Relaxed structures: Ba2LiCuAs2

In Ba2LiCuAs2, a fraction x of the Li atoms was replaced by Ag. Every composition used one cell of 12 atoms with 2 of these sites, and the atoms and the lattice relaxed.

Ba2LiCuAs2 (Amm2), relaxed in HSE06 (VASP):
{"group": "Amm2", "cell": {"a": 9.812, "b": 4.875, "c": 15.292}, "sites": [["As", "2a", 0, 0, 0.8737], ["As", "2b", 0.5, 0, 0.8631], ["As", "4c", 0.25, 0, 0.1329], ["Ba", "2a", 0, 0, 0.6497], ["Ba", "2b", 0.5, 0, 0.6556], ["Ba", "4c", 0.2493, 0, 0.3464], ["Cu", "4c", 0.1251, 0, 0.0039], ["Li", "4c", 0.3711, 0, 0.9958]]}

Ba2LiCuAs2 (Amm2), relaxed in PBEsol (GPAW):
{"group": "Amm2", "cell": {"a": 9.763, "b": 4.818, "c": 15.116}, "sites": [["As", "2a", 0, 0, 0.8736], ["As", "2b", 0.5, 0, 0.8602], ["As", "4c", 0.2494, 0, 0.1344], ["Ba", "2a", 0, 0, 0.6474], ["Ba", "2b", 0.5, 0, 0.6533], ["Ba", "4c", 0.2486, 0, 0.3484], ["Cu", "4c", 0.1236, 0, 0.0053], ["Li", "4c", 0.3698, 0, 0.9947]]}

Ba2LiCuAs2 (Amm2), relaxed in r2SCAN (VASP):
{"group": "Amm2", "cell": {"a": 9.83, "b": 4.891, "c": 15.214}, "sites": [["As", "2a", 0, 0, 0.8746], ["As", "2b", 0.5, 0, 0.8626], ["As", "4c", 0.2491, 0, 0.1329], ["Ba", "2a", 0, 0, 0.6472], ["Ba", "2b", 0.5, 0, 0.6543], ["Ba", "4c", 0.2487, 0, 0.3478], ["Cu", "4c", 0.1231, 0, 0.0051], ["Li", "4c", 0.3684, 0, 0.9948]]}

Ba4LiCu2AgAs4 (Cm), relaxed in PBEsol (GPAW):
{"group": "Cm", "cell": {"a": 15.028, "b": 4.813, "c": 9.891, "beta": 90.07}, "sites": [["Ag", "2a", 0.4977, 0.5, 0.747], ["As", "2a", 0.1348, 0, 0.3744], ["As", "2a", 0.1374, 0, 0.8831], ["As", "2a", 0.3563, 0.5, 0.6206], ["As", "2a", 0.3725, 0.5, 0.1269], ["Ba", "2a", 0.1479, 0.5, 0.13], ["Ba", "2a", 0.1483, 0.5, 0.6281], ["Ba", "2a", 0.348, 0, 0.3701], ["Ba", "2a", 0.353, 0, 0.8747], ["Cu", "2a", 0.0051, 0, 0.0052], ["Cu", "2a", 0.0054, 0, 0.2483], ["Li", "2a", 0.4938, 0.5, 0.4916]]}

Ba4LiCu2AgAs4 (Cm), relaxed in r2SCAN (VASP):
{"group": "Cm", "cell": {"a": 15.171, "b": 4.883, "c": 9.943, "beta": 90.09}, "sites": [["Ag", "2a", 0.498, 0.5, 0.2531], ["As", "2a", 0.1326, 0, 0.6248], ["As", "2a", 0.1368, 0, 0.1161], ["As", "2a", 0.3574, 0.5, 0.3798], ["As", "2a", 0.3743, 0.5, 0.8733], ["Ba", "2a", 0.1483, 0.5, 0.8697], ["Ba", "2a", 0.1492, 0.5, 0.3716], ["Ba", "2a", 0.347, 0, 0.6303], ["Ba", "2a", 0.3527, 0, 0.1256], ["Cu", "2a", 0.0055, 0, 0.7521], ["Cu", "2a", 0.0058, 0, 0.9945], ["Li", "2a", 0.4925, 0.5, 0.5091]]}

Ba2CuAgAs2 (Amm2), relaxed in PBEsol (GPAW):
{"group": "Amm2", "cell": {"a": 10.114, "b": 4.799, "c": 14.922}, "sites": [["Ag", "4c", 0.3679, 0, 0.9949], ["As", "2a", 0, 0, 0.8714], ["As", "2b", 0.5, 0, 0.854], ["As", "4c", 0.2415, 0, 0.1378], ["Ba", "2a", 0, 0, 0.6485], ["Ba", "2b", 0.5, 0, 0.644], ["Ba", "4c", 0.2457, 0, 0.3527], ["Cu", "4c", 0.1181, 0, 0.0056]]}

Ba2CuAgAs2 (Amm2), relaxed in r2SCAN (VASP):
{"group": "Amm2", "cell": {"a": 10.163, "b": 4.869, "c": 15.097}, "sites": [["Ag", "4c", 0.3674, 0, 0.9945], ["As", "2a", 0, 0, 0.8735], ["As", "2b", 0.5, 0, 0.8544], ["As", "4c", 0.241, 0, 0.1367], ["Ba", "2a", 0, 0, 0.6493], ["Ba", "2b", 0.5, 0, 0.6449], ["Ba", "4c", 0.2458, 0, 0.3516], ["Cu", "4c", 0.1176, 0, 0.0062]]}
